Relaxed structures: Si

In pure Si, one Si atom in 32 (site 2 of 4) was replaced by As or Bi. All runs used one cell of 32 atoms, in which the atoms and the lattice relaxed.

As substituting for Si (site 2 of 4) in Si (C2/m), 1 in 32, relaxed in r2SCAN:
32
Lattice="-6.8894 -5.8529 -0.0208 -6.1646 1.9516 -6.2735 0.7251 -7.8037 -6.2516" pbc="T T T"
Si -6.315 -5.842 -11.73
Si -6.506 -7.797 -10.368
Si -6.504 -3.895 -10.361
Si -8.892 -11.699 -9.923
Si -8.874 -7.804 -9.934
Si -9.626 -9.747 -8.878
Si -9.614 -5.857 -8.878
Si -5.095 -7.785 -8.449
Si -5.107 -3.901 -8.431
Si -5.299 -5.85 -7.07
Si -5.3 -1.953 -7.071
Si -5.289 -9.682 -7.034
Si -9.074 -9.754 -6.632
Si -2.179 -7.796 -6.613
Si -9.066 -5.862 -6.628
Si -9.076 -1.949 -6.604
Si -3.253 -9.741 -5.909
Si -3.268 -5.849 -5.923
Si -10.138 -3.913 -5.928
Si -3.269 -1.956 -5.92
Si -7.042 -9.764 -5.483
Si -7.022 -5.875 -5.488
Si -7.019 -1.931 -5.486
Si -7.27 -3.902 -4.174
Si -7.231 -7.817 -4.114
Si -2.719 -5.866 -3.677
Si -2.72 -1.943 -3.675
Si -3.382 -3.905 -2.594
Si -3.453 0 -2.606
Si -5.819 -7.822 -2.194
As -5.828 -3.901 -2.181
Si -6.013 -5.922 -0.779

As substituting for Si (site 2 of 4) in Si (C2/m), 1 in 32, relaxed in PBEsol (doubtful: it relaxed to a cell whose proportions differ from the given one's by over 8%):
32
Lattice="-6.8656 -5.8483 -0.023 -6.1451 1.9499 -6.2593 0.7206 -7.7976 -6.2354" pbc="T T T"
Si -6.294 -5.836 -11.696
Si -6.488 -7.789 -10.345
Si -6.487 -3.892 -10.335
Si -8.867 -11.689 -9.898
Si -8.848 -7.798 -9.911
Si -9.596 -9.738 -8.857
Si -9.582 -5.852 -8.857
Si -5.079 -7.778 -8.432
Si -5.092 -3.898 -8.411
Si -5.287 -5.846 -7.061
Si -5.288 -1.951 -7.061
Si -5.276 -9.675 -7.025
Si -9.043 -9.747 -6.614
Si -2.17 -7.789 -6.594
Si -9.033 -5.858 -6.61
Si -9.043 -1.948 -6.584
Si -3.245 -9.733 -5.899
Si -3.262 -5.844 -5.913
Si -10.105 -3.911 -5.918
Si -3.263 -1.955 -5.91
Si -7.017 -9.758 -5.466
Si -6.995 -5.873 -5.469
Si -6.99 -1.928 -5.467
Si -7.248 -3.9 -4.167
Si -7.209 -7.813 -4.107
Si -2.713 -5.862 -3.669
Si -2.713 -1.942 -3.667
Si -3.368 -3.902 -2.587
Si -3.44 -0.001 -2.6
Si -5.799 -7.816 -2.192
As -5.805 -3.898 -2.176
Si -5.995 -5.917 -0.786

Bi substituting for Si (site 2 of 4) in Si (C2/m), 1 in 32, relaxed in r2SCAN:
32
Lattice="-6.9543 -5.8881 -0.0376 -6.2358 1.961 -6.327 0.7165 -7.8501 -6.2908" pbc="T T T"
Si -6.408 -5.924 -11.779
Si -6.604 -7.869 -10.407
Si -6.554 -3.939 -10.447
Si -9.052 -11.776 -10.038
Si -8.973 -7.86 -10.006
Si -9.733 -9.81 -8.954
Si -9.727 -5.897 -8.968
Si -5.149 -7.797 -8.493
Si -5.158 -3.924 -8.497
Si -5.333 -5.862 -7.126
Si -5.367 -1.984 -7.131
Si -5.361 -9.581 -6.957
Si -12.316 -4.157 -7.033
Si -9.168 -9.813 -6.695
Si -2.192 -7.836 -6.653
Si -9.177 -5.925 -6.718
Si -9.201 -1.946 -6.681
Si -3.289 -5.881 -5.958
Si -10.242 -3.957 -6.009
Si -3.322 -1.979 -5.965
Si -3.284 -9.774 -5.934
Si -7.117 -5.933 -5.609
Si -7.135 -1.913 -5.581
Si -7.152 -9.791 -5.486
Si -7.479 -3.929 -4.404
Si -7.316 -7.824 -4.147
Si -2.698 -5.918 -3.709
Si -2.728 -1.926 -3.714
Si -3.267 -3.923 -2.64
Si -3.489 -0.001 -2.617
Si -5.873 -7.908 -2.231
Bi -5.947 -3.917 -2.23

Bi substituting for Si (site 2 of 4) in Si (C2/m), 1 in 32, relaxed in PBEsol (doubtful: it relaxed to a cell whose proportions differ from the given one's by over 8%):
32
Lattice="-6.9303 -5.8823 -0.0393 -6.2155 1.9586 -6.31 0.7124 -7.8424 -6.2727" pbc="T T T"
Si -6.384 -5.918 -11.739
Si -6.584 -7.861 -10.376
Si -6.534 -3.937 -10.418
Si -9.031 -11.764 -10.007
Si -8.945 -7.852 -9.978
Si -9.704 -9.798 -8.929
Si -9.695 -5.891 -8.944
Si -5.133 -7.789 -8.472
Si -5.143 -3.919 -8.473
Si -5.318 -5.856 -7.114
Si -5.355 -1.98 -7.118
Si -12.275 -4.153 -7.022
Si -5.35 -9.57 -6.941
Si -9.138 -9.803 -6.674
Si -9.143 -5.922 -6.696
Si -9.169 -1.944 -6.658
Si -2.181 -7.828 -6.631
Si -10.204 -3.953 -5.997
Si -3.316 -1.978 -5.953
Si -3.274 -9.764 -5.92
Si -3.281 -5.877 -5.946
Si -7.088 -5.933 -5.59
Si -7.107 -1.905 -5.559
Si -7.131 -9.784 -5.463
Si -7.463 -3.926 -4.4
Si -7.293 -7.817 -4.136
Si -2.689 -5.915 -3.701
Si -2.721 -1.923 -3.707
Si -3.247 -3.92 -2.634
Si -3.478 -0.003 -2.608
Si -5.852 -7.902 -2.23
Bi -5.923 -3.911 -2.229
